Ba3GeO4 (Pm-3m)

Ba3GeO4 was modelled from Ba3SnS4 (Pm-3m) by replacing Sn by Ge, then replacing S by O.

PBEsol: plane-wave DFT (VASP), gave the structure
HSE06@PBE: hybrid DFT (GPAW), at the PBEsol geometry
MACE-MPA-0: machine-learned potential, relaxed for itself
r2SCAN: meta-GGA DFT (VASP), at the PBEsol geometry

Computing times, on virtual CPUs of a shared server
Method | k-points | One run
PBEsol (VASP) | 5×5×5 | not given
r2SCAN (VASP) | 5×5×5 | not given
HSE06@PBE (GPAW) | 3×3×3 | 66 s on 2 CPUs
MACE-MPA-0 | n/a | under 1 s on 1 CPU
One run is the wall time to compute the 8-atom cell from scratch, at fixed geometry with those k-points, plus any analysis of its bands, orbitals and charges, which differs between methods.

A machine-learned potential finds that this structure, once disturbed, distorts and gains at least 350 meV per atom.

Property | Method and value
Band gap (eV) | PBEsol gives 1.45, HSE06@PBE gives 2.32, r2SCAN gives 1.62
Formation energy (eV/atom) | PBEsol gives −2.011, MACE-MPA-0 gives −2.032
Volume per atom (Å³) | PBEsol gives 19.43, MACE-MPA-0 gives 19.93
Bulk modulus (GPa) | PBEsol gives 84, MACE-MPA-0 gives 74
Harmonic-mean electron mass (m_e) | PBEsol gives 0.335
Harmonic-mean hole mass (m_e) | PBEsol gives 0.85
Shear modulus (GPa) | PBEsol gives 41, MACE-MPA-0 gives 36

In PBEsol the gap is indirect; the valence edge is mainly O p; the conduction edge is mainly Ge p.

At 0 K, PBEsol finds it unstable, with imaginary vibration at the zone centre (down to 356i cm⁻¹).

data_Ba3GeO4
_symmetry_space_group_name_H-M 'Pm-3m'
_symmetry_Int_Tables_number 221
_cell_length_a 5.376
_cell_length_b 5.376
_cell_length_c 5.376
_cell_angle_alpha 90
_cell_angle_beta 90
_cell_angle_gamma 90
loop_
_atom_site_label
_atom_site_fract_x
_atom_site_fract_y
_atom_site_fract_z
O1 0 0 0
O2 0 0.5 0.5
Ge1 0.5 0.5 0.5
Ba1 0 0 0.5

Ba has 6 O at 2.69 Å; Ge has 6 O at 2.69 Å.